Relaxed structures: Sr3IrO6

In Sr3IrO6, one O atom in 24 (site 1 of 2) was replaced by N, S or Cl. All runs used one cell of 40 atoms, in which the atoms and the lattice relaxed.

Sr3IrO6 (R-3), spin-polarized, not the ground state, relaxed in HSE06:
{"group": "R-3", "cell": {"a": 9.807, "c": 11.409}, "sites": [["Ir", "3a", 0, 0, 0], ["Ir", "3b", 0, 0, 0.5], ["O", "18f", 0.026, 0.1712, 0.9019], ["O", "18f", 0.0263, 0.1764, 0.4068], ["Sr", "18f", 0.0405, 0.2693, 0.205]]}

Sr3IrO6 (R-3), spin-polarized, not the ground state, relaxed in PBEsol:
{"group": "R-3", "cell": {"a": 9.782, "c": 11.325}, "sites": [["Ir", "3a", 0, 0, 0], ["Ir", "3b", 0, 0, 0.5], ["O", "18f", 0.0261, 0.178, 0.4056], ["O", "18f", 0.0263, 0.1733, 0.9009], ["Sr", "18f", 0.0411, 0.2699, 0.2036]]}

Sr3IrO6 (R-3), spin-polarized, not the ground state, relaxed in r2SCAN:
{"group": "R-3", "cell": {"a": 9.841, "c": 11.39}, "sites": [["Ir", "3a", 0, 0, 0], ["Ir", "3b", 0, 0, 0.5], ["O", "18f", 0.0256, 0.1768, 0.4059], ["O", "18f", 0.0261, 0.1724, 0.9014], ["Sr", "18f", 0.0409, 0.27, 0.2039]]}

N substituting for O (site 1 of 2) in Sr3IrO6 (R-3), 1 in 24, spin-polarized, not the ground state, relaxed in HSE06:
40
Lattice="-0.0074 -5.6524 -7.6105 4.9062 -2.8334 7.6208 -4.9222 -2.8512 7.6244" pbc="T T T"
O -0.96 -6.939 -2.98
O 1.628 -5.884 -2.946
O -0.607 -4.167 -2.931
Ir 0.016 -5.659 -1.891
O 0.625 -7.162 -0.834
O -1.588 -5.455 -0.83
O 1 -4.375 -0.832
O 0.567 -1.407 1.002
O 3.316 -8.296 1.234
O -3.931 -7.271 1.238
Sr 0.919 -7.976 1.476
Sr -2.465 -5.353 1.49
Sr 1.523 -3.726 1.454
Sr -2.499 -8.855 2.329
Sr -1.511 -1.955 2.296
Sr 3.981 -6.229 2.401
O -0.975 -6.922 2.709
O 1.54 -5.893 2.699
O -0.575 -4.228 2.67
Ir -0.012 -5.675 3.803
O 0.568 -7.13 4.947
O -1.581 -5.419 4.909
O 0.941 -4.446 4.939
Sr 1.616 -9.376 5.24
Sr 2.387 -2.556 5.216
Sr -4.037 -5.063 5.325
Sr -1.574 -7.508 6.101
Sr 2.429 -6.004 6.187
Sr -0.952 -3.378 6.176
O 3.857 -4.052 6.474
O -3.331 -3.005 6.469
N -0.59 -9.918 6.667
Ir -0.076 -11.221 7.599
O -1.005 -6.982 8.451
O 1.585 -5.931 8.477
O -0.616 -4.206 8.462
Ir -0.015 -5.702 9.529
O 0.577 -7.178 10.607
O -1.633 -5.479 10.581
O 0.98 -4.426 10.598

N substituting for O (site 1 of 2) in Sr3IrO6 (R-3), 1 in 24, spin-polarized, not the ground state, relaxed in PBEsol:
40
Lattice="-0.0046 -5.6304 -7.535 4.8944 -2.8325 7.5509 -4.9071 -2.8451 7.5544" pbc="T T T"
O -0.977 -6.93 -2.954
O 1.626 -5.863 -2.94
O -0.617 -4.135 -2.92
Ir 0.012 -5.638 -1.872
O 0.636 -7.146 -0.806
O -1.599 -5.431 -0.802
O 1.004 -4.342 -0.812
O 0.571 -1.426 1.024
O 3.297 -8.275 1.217
O -3.906 -7.24 1.227
Sr 0.917 -7.959 1.488
Sr -2.456 -5.333 1.498
Sr 1.525 -3.715 1.463
Sr -2.481 -8.836 2.293
Sr -1.512 -1.951 2.267
Sr 3.971 -6.205 2.355
O -0.579 -4.196 2.639
O -0.985 -6.92 2.678
O 1.558 -5.881 2.661
Ir -0.008 -5.659 3.773
O 0.579 -7.127 4.912
O -1.592 -5.401 4.879
O 0.959 -4.416 4.905
Sr 1.595 -9.357 5.232
Sr 2.401 -2.535 5.202
Sr -4.017 -5.065 5.293
Sr -1.566 -7.511 6.033
Sr 2.43 -5.995 6.11
Sr -0.939 -3.364 6.1
O 3.846 -4.06 6.419
O -3.303 -3.005 6.424
N -0.594 -9.863 6.567
Ir -0.066 -11.196 7.532
O -1.003 -6.982 8.362
O 1.601 -5.918 8.387
O -0.62 -4.188 8.368
Ir -0.009 -5.692 9.444
O 0.593 -7.181 10.528
O -1.633 -5.47 10.502
O 0.988 -4.405 10.516

N substituting for O (site 1 of 2) in Sr3IrO6 (R-3), 1 in 24, spin-polarized, not the ground state, relaxed in r2SCAN:
40
Lattice="-0.0085 -5.6672 -7.5874 4.9254 -2.8451 7.6015 -4.9387 -2.8626 7.6034" pbc="T T T"
O -0.969 -6.968 -2.978
O 1.632 -5.895 -2.955
O -0.621 -4.17 -2.931
Ir 0.013 -5.674 -1.885
O 0.637 -7.185 -0.818
O -1.6 -5.473 -0.812
O 1.003 -4.377 -0.821
O 0.572 -1.423 1.012
O 3.322 -8.32 1.23
O -3.943 -7.288 1.234
Sr 0.921 -8.008 1.488
Sr -2.478 -5.368 1.504
Sr 1.532 -3.735 1.464
Sr -2.501 -8.889 2.307
Sr -1.52 -1.965 2.28
Sr 3.992 -6.236 2.384
O -0.986 -6.956 2.699
O 1.555 -5.914 2.684
O -0.583 -4.232 2.659
Ir -0.012 -5.694 3.795
O 0.577 -7.162 4.939
O -1.596 -5.436 4.903
O 0.953 -4.451 4.93
Sr 1.615 -9.406 5.249
Sr 2.404 -2.554 5.223
Sr -4.046 -5.09 5.331
Sr -1.58 -7.551 6.076
Sr -0.95 -3.382 6.144
Sr 2.444 -6.028 6.157
O 3.866 -4.075 6.468
O -3.329 -3.017 6.466
N -0.596 -9.94 6.618
Ir -0.075 -11.254 7.581
O -1.004 -7.021 8.42
O 1.601 -5.949 8.446
O -0.623 -4.222 8.425
Ir -0.011 -5.725 9.505
O 0.592 -7.21 10.595
O -1.641 -5.506 10.563
O 0.985 -4.435 10.58

S substituting for O (site 1 of 2) in Sr3IrO6 (R-3), 1 in 24, spin-polarized, not the ground state, relaxed in HSE06:
40
Lattice="-0.0149 -5.6274 -7.5751 4.9573 -3.0233 7.7418 -4.8599 -2.9843 7.6931" pbc="T T T"
O -0.626 -4.227 -2.951
O -0.972 -7.043 -2.858
O 1.601 -5.95 -2.867
Ir -0.011 -5.698 -1.834
O -1.642 -5.452 -0.812
O 0.937 -4.358 -0.822
O 0.557 -7.172 -0.701
Ir 0.062 -0.162 0.165
O 0.685 -1.665 1.182
O -3.81 -7.587 1.424
O 3.485 -8.65 1.499
Sr -2.408 -5.49 1.505
Sr 1.572 -3.902 1.515
Sr 1.04 -8.142 1.587
Sr 4.046 -6.396 2.425
Sr -1.478 -2.132 2.438
Sr -2.32 -9.082 2.557
O -0.51 -4.382 2.707
O -0.894 -7.054 2.777
O 1.629 -6.039 2.798
Ir 0.052 -5.797 3.875
O -1.558 -5.472 4.931
O 0.603 -7.241 5.022
O 0.981 -4.576 5.044
Sr -4.02 -5.204 5.281
Sr 2.4 -2.628 5.291
Sr 1.63 -9.548 5.389
Sr -1.577 -7.509 6.164
Sr 2.461 -6.199 6.321
Sr -0.916 -3.479 6.281
O -3.35 -3.195 6.599
O 3.97 -4.232 6.673
S -0.647 -9.847 7.066
O -0.922 -7.081 8.558
O 1.709 -6.186 8.635
O -0.474 -4.38 8.574
Ir 0.089 -5.917 9.649
O 0.659 -7.457 10.715
O -1.509 -5.705 10.738
O 1.082 -4.644 10.725

S substituting for O (site 1 of 2) in Sr3IrO6 (R-3), 1 in 24, spin-polarized, not the ground state, relaxed in PBEsol:
40
Lattice="-0.0089 -5.6061 -7.5143 4.9375 -3.0121 7.6759 -4.8521 -2.9729 7.6351" pbc="T T T"
O 1.625 -5.927 -2.855
O -0.63 -4.195 -2.941
O -0.966 -7.036 -2.849
Ir -0.005 -5.676 -1.819
O -1.646 -5.436 -0.789
O 0.946 -4.315 -0.806
O 0.578 -7.162 -0.679
Ir 0.052 -0.136 0.16
O 0.686 -1.667 1.167
O -3.793 -7.533 1.442
O 3.453 -8.601 1.506
Sr -2.406 -5.467 1.513
Sr 1.572 -3.886 1.514
Sr 1.031 -8.121 1.589
Sr 4.032 -6.352 2.393
Sr -1.476 -2.122 2.396
Sr -2.316 -9.058 2.522
O -0.906 -7.049 2.737
O -0.516 -4.351 2.669
O 1.639 -6.024 2.769
Ir 0.046 -5.779 3.844
O -1.58 -5.443 4.891
O 0.604 -7.243 4.995
O 0.98 -4.55 5.019
Sr -4.016 -5.184 5.273
Sr 2.388 -2.62 5.263
Sr 1.63 -9.522 5.357
Sr -1.579 -7.477 6.102
Sr 2.456 -6.182 6.249
Sr -0.917 -3.459 6.218
O -3.328 -3.162 6.532
O 3.928 -4.22 6.601
S -0.653 -9.795 7.009
O -0.935 -7.104 8.485
O 1.712 -6.168 8.546
O -0.497 -4.369 8.483
Ir 0.083 -5.901 9.572
O 1.08 -4.605 10.641
O 0.668 -7.435 10.651
O -1.529 -5.693 10.667

S substituting for O (site 1 of 2) in Sr3IrO6 (R-3), 1 in 24, spin-polarized, not the ground state, relaxed in r2SCAN:
40
Lattice="-0.0102 -5.6408 -7.5615 4.9696 -3.0348 7.728 -4.8781 -2.9938 7.6841" pbc="T T T"
O -0.637 -4.233 -2.956
O -0.963 -7.076 -2.864
O 1.622 -5.958 -2.868
Ir -0.006 -5.712 -1.83
O -1.649 -5.475 -0.799
O 0.94 -4.35 -0.813
O 0.575 -7.196 -0.685
Ir 0.056 -0.145 0.167
O 0.692 -1.675 1.172
O -3.817 -7.595 1.448
O 3.49 -8.665 1.517
Sr -2.421 -5.506 1.518
Sr 1.581 -3.912 1.523
Sr 1.045 -8.175 1.595
Sr 4.057 -6.396 2.418
Sr -1.483 -2.144 2.416
Sr -2.322 -9.116 2.547
O -0.515 -4.389 2.692
O -0.902 -7.088 2.762
O 1.644 -6.062 2.794
Ir 0.048 -5.818 3.868
O -1.581 -5.482 4.918
O 0.605 -7.279 5.021
O 0.983 -4.586 5.044
Sr -4.036 -5.221 5.303
Sr 2.399 -2.638 5.295
Sr 1.643 -9.58 5.385
Sr -1.585 -7.525 6.151
Sr 2.472 -6.222 6.295
Sr -0.924 -3.483 6.262
O -3.353 -3.189 6.585
O 3.961 -4.247 6.66
S -0.648 -9.868 7.056
O -0.929 -7.138 8.55
O -0.493 -4.407 8.541
O 1.717 -6.208 8.608
Ir 0.087 -5.941 9.635
O 0.675 -7.476 10.719
O -1.525 -5.734 10.734
O 1.083 -4.642 10.705

Cl substituting for O (site 1 of 2) in Sr3IrO6 (R-3), 1 in 24, spin-polarized, not the ground state, relaxed in HSE06:
40
Lattice="0.0072 -5.6153 -7.5847 4.9372 -3.0021 7.7253 -4.9009 -2.9726 7.7129" pbc="T T T"
O -0.933 -7.017 -2.868
O 1.63 -5.907 -2.879
O -0.621 -4.204 -2.914
Ir 0.014 -5.678 -1.825
O -1.618 -5.457 -0.791
O 0.957 -4.345 -0.812
O 0.61 -7.154 -0.714
Ir 0.048 -0.152 0.157
O 0.687 -1.654 1.164
O -3.877 -7.496 1.369
O 3.417 -8.562 1.508
Sr -2.422 -5.458 1.541
Sr 1.572 -3.876 1.511
Sr 1.027 -8.145 1.599
Sr -1.476 -2.089 2.412
Sr -2.376 -9.045 2.51
Sr 4.024 -6.416 2.491
O -0.505 -4.365 2.705
O -0.917 -7.042 2.777
O 1.61 -6.03 2.81
Ir 0.033 -5.786 3.871
O -1.584 -5.439 4.906
O 0.569 -7.234 5.043
O 0.961 -4.573 5.048
Sr 2.322 -2.63 5.232
Sr -4.05 -5.119 5.332
Sr 1.67 -9.561 5.388
Sr -1.625 -7.412 6.165
Sr 2.446 -6.171 6.323
Sr -0.949 -3.471 6.3
O 3.917 -4.145 6.63
O -3.317 -3.186 6.577
Cl -0.704 -9.798 6.935
O -0.956 -7.129 8.573
O 1.662 -6.172 8.631
O -0.519 -4.398 8.579
Ir 0.044 -5.917 9.657
O 0.612 -7.435 10.726
O -1.568 -5.684 10.735
O 1.034 -4.654 10.741

Cl substituting for O (site 1 of 2) in Sr3IrO6 (R-3), 1 in 24, spin-polarized, not the ground state, relaxed in PBEsol:
40
Lattice="-0.0043 -5.6016 -7.5321 4.9201 -2.9795 7.6678 -4.877 -2.9594 7.6474" pbc="T T T"
O -0.941 -7.015 -2.879
O 1.653 -5.891 -2.859
O -0.63 -4.177 -2.925
Ir 0.011 -5.661 -1.818
O -1.635 -5.446 -0.783
O 0.952 -4.305 -0.793
O 0.613 -7.158 -0.699
Ir 0.057 -0.155 0.165
O 0.678 -1.657 1.153
O -3.843 -7.463 1.399
O 3.41 -8.518 1.452
Sr -2.412 -5.442 1.535
Sr 1.566 -3.875 1.522
Sr 0.991 -8.102 1.583
Sr 4.013 -6.343 2.448
Sr -1.492 -2.101 2.376
Sr -2.356 -9.01 2.503
O -0.93 -7.034 2.731
O -0.523 -4.323 2.665
O 1.623 -6.018 2.772
Ir 0.023 -5.76 3.843
O -1.614 -5.404 4.88
O 0.572 -7.23 5.018
O 0.961 -4.531 5.022
Sr 2.327 -2.62 5.221
Sr 1.665 -9.466 5.316
Sr -4.043 -5.133 5.292
Sr -1.616 -7.387 6.109
Sr -0.938 -3.44 6.221
Sr 2.434 -6.143 6.253
O -3.338 -3.131 6.529
O 3.896 -4.169 6.574
Cl -0.68 -9.759 6.879
O -0.959 -7.138 8.496
O 1.674 -6.135 8.543
O -0.548 -4.365 8.481
Ir 0.042 -5.884 9.574
O 1.041 -4.585 10.649
O 0.634 -7.4 10.66
O -1.578 -5.665 10.662

Cl substituting for O (site 1 of 2) in Sr3IrO6 (R-3), 1 in 24, spin-polarized, not the ground state, relaxed in r2SCAN:
40
Lattice="0.0116 -5.6296 -7.5678 4.9509 -3.0103 7.7056 -4.9206 -2.9793 7.6977" pbc="T T T"
O -0.929 -7.05 -2.87
O 1.649 -5.914 -2.88
O -0.634 -4.211 -2.926
Ir 0.017 -5.689 -1.822
O -1.626 -5.475 -0.779
O 0.959 -4.331 -0.806
O 0.627 -7.174 -0.696
Ir 0.049 -0.152 0.162
O 0.693 -1.665 1.159
O -3.882 -7.509 1.384
O 3.426 -8.581 1.503
Sr 1.582 -3.89 1.518
Sr 1.027 -8.169 1.605
Sr -2.434 -5.472 1.553
Sr -1.489 -2.105 2.397
Sr -2.372 -9.071 2.502
Sr 4.036 -6.407 2.461
O -0.51 -4.368 2.683
O -0.926 -7.073 2.758
O 1.628 -6.05 2.803
Ir 0.029 -5.801 3.862
O -1.612 -5.444 4.887
O 0.571 -7.269 5.04
O 0.961 -4.576 5.046
Sr 2.322 -2.632 5.235
Sr -4.067 -5.149 5.338
Sr 1.677 -9.573 5.376
Sr -1.631 -7.426 6.15
Sr 2.457 -6.189 6.288
Sr -0.953 -3.471 6.273
O 3.918 -4.163 6.61
O -3.33 -3.188 6.57
Cl -0.705 -9.818 6.923
O -0.54 -4.416 8.541
O -0.964 -7.178 8.556
O 1.67 -6.186 8.596
Ir 0.042 -5.934 9.635
O 0.629 -7.452 10.717
O -1.582 -5.707 10.725
O 1.035 -4.646 10.716
